Computed properties of AgAu2Pt (F-43m)

This crystal was modelled from AgCu2Al (F-43m; itself made from Cu3Al by substitution) by replacing Al by In, then replacing Cu by Au, then replacing In by Pt.

We optimised the atoms and lattice with plane-wave PBEsol in VASP, keeping the symmetry. For comparison we relaxed it with the machine-learned potential PET-MAD-S 1.6 and r2SCAN (VASP).

Computing times, on virtual CPUs of a shared server
Method | k-points | One run
PBEsol (VASP) | 10×10×10 | 28 s on 1 CPU
r2SCAN (VASP) | 10×10×10 | 69 s on 1 CPU
PET-MAD-S 1.6 | n/a | under 1 s on 1 CPU
One run is the wall time to compute the 4-atom cell from scratch, at fixed geometry with those k-points, plus any analysis of its bands, orbitals and charges, which differs between methods.

A machine-learned potential finds that this structure, once disturbed, distorts and gains at least 51 meV per atom. The density of states is a broadened average over interpolated bands, and can be 20% or more from the value at the Fermi level itself. The Fermi velocity is from interpolated bands, which at times puts it 10 to 20% too low.

The crystal is cubic (F-43m). Its primitive cell in extended XYZ format, in Å:
4
Lattice="0 3.2002 3.2002 3.2002 0 3.2002 3.2002 3.2002 0" pbc="T T T"
Pt 0 0 0
Au 3.2 3.2 3.2
Au 1.6 1.6 1.6
Ag 4.8 4.8 4.8

Formation energy (eV/atom): PBEsol gives 0.057, PET-MAD-S 1.6 gives 0.063
Volume per atom (Å³): PBEsol gives 16.39, PET-MAD-S 1.6 gives 17.17, r2SCAN gives 16.95
Density of states at E_F (states/eV per atom): PBEsol gives 0.32, r2SCAN gives 0.31
Highest phonon at Γ (cm⁻¹): PBEsol gives 164, PET-MAD-S 1.6 gives 144, r2SCAN gives 153
Mean Fermi velocity (10⁵ m/s): PBEsol gives 9.1, r2SCAN gives 9.5

It has no band gap in PBEsol, and the states at the Fermi level are mainly Pt d and Au d.

At 0 K, PBEsol finds no imaginary vibration at the zone centre, though PET-MAD-S 1.6 finds it unstable against strain. In PBEsol it is unstable against its elements.